Relaxed structures: Al2CS

Biaxial strain was applied to Al2CS in the (11-20) plane. Positive strain is tensile. Indices refer to the conventional cell of the ordered crystal (P3m1). The atoms and the rest of the lattice relaxed, so that the only stress is the imposed one.

Al2CS (P3m1), relaxed in PBEsol+D3 (SIESTA):
{"group": "P3m1", "cell": {"a": 3.431, "c": 5.999}, "sites": [["Al", "1a", 0, 0, 0.0633], ["Al", "1b", "1/3", "2/3", 0.4405], ["C", "1a", 0, 0, 0.3822], ["S", "1b", "1/3", "2/3", 0.864]]}

Al2CS (P3m1), -0.8% biaxial strain in the (11-20) plane, relaxed in PBEsol (GPAW):
{"group": "Cm", "cell": {"a": 5.902, "b": 3.448, "c": 5.978, "beta": 90.0}, "sites": [["Al", "2a", 0.0001, 0, 0.4398], ["Al", "2a", 0.1664, 0.5, 0.0636], ["C", "2a", 0.1655, 0.5, 0.3818], ["S", "2a", 0.0014, 0, 0.8649]]}

Al2CS (P3m1), -0.8% biaxial strain in the (11-20) plane, relaxed in PBEsol+D3 (SIESTA):
{"group": "Cm", "cell": {"a": 5.894, "b": 3.444, "c": 5.951, "beta": 90.0}, "sites": [["Al", "2a", 0.0001, 0, 0.4412], ["Al", "2a", 0.1665, 0.5, 0.0628], ["C", "2a", 0.1653, 0.5, 0.3832], ["S", "2a", 0.0015, 0, 0.8628]]}

Al2CS (P3m1), -1.6% biaxial strain in the (11-20) plane, relaxed in PBEsol (GPAW):
{"group": "Cm", "cell": {"a": 5.854, "b": 3.463, "c": 5.93, "beta": 90.0}, "sites": [["Al", "2a", 0.0002, 0, 0.4405], ["Al", "2a", 0.1661, 0.5, 0.063], ["C", "2a", 0.164, 0.5, 0.3829], ["S", "2a", 0.003, 0, 0.8636]]}

Al2CS (P3m1), -1.6% biaxial strain in the (11-20) plane, relaxed in PBEsol+D3 (SIESTA):
{"group": "Cm", "cell": {"a": 5.847, "b": 3.459, "c": 5.903, "beta": 90.0}, "sites": [["Al", "2a", 0.0002, 0, 0.4416], ["Al", "2a", 0.1662, 0.5, 0.0623], ["C", "2a", 0.1639, 0.5, 0.3843], ["S", "2a", 0.0031, 0, 0.8618]]}

Al2CS (P3m1), -2.4% biaxial strain in the (11-20) plane, relaxed in PBEsol (GPAW):
{"group": "Cm", "cell": {"a": 5.807, "b": 3.48, "c": 5.882, "beta": 90.0}, "sites": [["Al", "2a", 0.0003, 0, 0.441], ["Al", "2a", 0.1659, 0.5, 0.0624], ["C", "2a", 0.1625, 0.5, 0.3839], ["S", "2a", 0.0048, 0, 0.8626]]}

Al2CS (P3m1), -2.4% biaxial strain in the (11-20) plane, relaxed in PBEsol+D3 (SIESTA):
{"group": "Cm", "cell": {"a": 5.799, "b": 3.475, "c": 5.855, "beta": 90.0}, "sites": [["Al", "2a", 0.0002, 0, 0.4419], ["Al", "2a", 0.166, 0.5, 0.0617], ["C", "2a", 0.1623, 0.5, 0.3853], ["S", "2a", 0.0049, 0, 0.861]]}

Al2CS (P3m1), -2.4% biaxial strain in the (11-20) plane, other dimensions held, relaxed in PBEsol (GPAW):
{"group": "Cm", "cell": {"a": 5.807, "b": 3.435, "c": 5.882, "beta": 90.0}, "sites": [["Al", "2a", 0.0002, 0, 0.4416], ["Al", "2a", 0.1661, 0.5, 0.0629], ["C", "2a", 0.1639, 0.5, 0.3838], ["S", "2a", 0.0031, 0, 0.8618]]}

Al2CS (P3m1), -2.4% biaxial strain in the (11-20) plane, other dimensions held, relaxed in PBEsol+D3 (SIESTA):
{"group": "Cm", "cell": {"a": 5.799, "b": 3.431, "c": 5.855, "beta": 90.0}, "sites": [["Al", "2a", 0.0002, 0, 0.4424], ["Al", "2a", 0.1662, 0.5, 0.0622], ["C", "2a", 0.1638, 0.5, 0.3851], ["S", "2a", 0.0032, 0, 0.8603]]}
